Mg3Zn2SSe4 (C2)

This crystal was derived from Zn5SSe4 (I-4; itself made from ZnSe by substitution) by replacing 60% of the Zn by Mg in an ordered pattern.

The geometry is from PBEsol (VASP, 450 eV cutoff) under symmetry constraints. Single-point runs followed with the hybrid HSE06 (VASP). Values from the machine-learned potential PET-MAD-S 1.6 follow a separate relaxation.

Computing times, on virtual CPUs of a shared Intel Xeon server
Method | k-points | One run
PBEsol (VASP) | 5×5×5 | not given
r2SCAN (GPAW) | 5×5×5 | 4.6 min on 8 CPUs
HSE06 (VASP) | 3×3×3 | not given
DSH (VASP) | 3×3×3 | not given
PET-MAD-S 1.6 | n/a | under 1 s on 1 CPU
One run is the wall time to compute the 10-atom cell from scratch, at fixed geometry with those k-points, plus any analysis of its bands, orbitals and charges, which differs between methods. One run of DSH (VASP) leaves out the run for its permittivity.

The formation energy's elemental references include the S8 molecule.

The crystal is monoclinic (C2). Its primitive cell in POSCAR format:
Mg3Zn2SSe4
1.0
-4.5269 4.5168 2.8806
4.5269 -4.5168 2.8806
4.5861 4.5758 -2.8806
S Mg Zn Se
1 3 2 4
Direct
0.7292 0.2292 0.5
0.1798 0.5808 0.7854
0.7954 0.3944 0.2146
0.0027 0.0027 0
0.4085 0.2011 0.5933
0.6078 0.8151 0.4067
0.3578 0.0551 0.8879
0.9542 0.861 0.3136
0.5474 0.6406 0.6864
0.1672 0.4699 0.1121

Property | PBEsol | HSE06 | PET-MAD-S 1.6
Band gap (eV) | 2.11 | 3.31 | n/a
Formation energy (eV/atom) | −1.015 | n/a | −1.253
Volume per atom (Å³) | 23.87 | n/a | 24.10
Bulk modulus (GPa) | 56 | n/a | 55
Harmonic-mean electron mass (m_e) | 0.164 | n/a | n/a

In PBEsol the gap is direct; the valence edge is mainly Se p; the conduction edge is mainly Se s and Zn s. AK13 in the program VASP disagrees on the harmonic-mean electron mass, giving 0.364 m_e.

At 0 K, PBEsol finds no imaginary vibration at the zone centre. Its PBEsol energy of mixing from Zn5SSe4 and Mg5SSe4 in the I-4 structure is +13 meV/atom.